Relaxed structures: Rb2MgZnF6

In Rb2MgZnF6, a fraction x of the Mg atoms was replaced by Sr. Every composition used one cell of 20 atoms with 2 of these sites, and the atoms and the lattice relaxed.

Rb2SrZnF6 (P4/mmm), relaxed in PBEsol (Quantum ESPRESSO):
{"group": "P4/mmm", "cell": {"a": 4.519, "c": 8.593}, "sites": [["F", "2e", 0, 0.5, 0.5], ["F", "2f", 0, 0.5, 0], ["F", "2h", 0.5, 0.5, 0.2797], ["Rb", "2g", 0, 0, 0.2791], ["Sr", "1c", 0.5, 0.5, 0], ["Zn", "1d", 0.5, 0.5, 0.5]]}
